Relaxed structures: Sr2SnRuO6

The amount of N in Sr2SnRuO6 was varied, by putting it in place of one O atom (6-fold site) in cells of 20 and 10 atoms. In each cell the atoms and the lattice relaxed.

N substituting for O (6-fold site) in Sr2SnRuO6 (I4/m), 16.7% N, spin-polarized, relaxed in PBEsol (VASP):
10
Lattice="5.6356 0 0 0 5.6356 0 2.8178 -2.8178 4.0179" pbc="T T T"
O 1.735 1.113 0.034
O 4.523 1.735 0.034
O 1.113 3.9 0.034
O 3.9 4.523 0.034
O 2.818 2.818 1.931
Sr 2.818 0 2.003
Sr 5.636 2.818 2.003
N 5.636 0 2.126
Ru 5.636 0 3.9
Sn 2.818 2.818 3.972
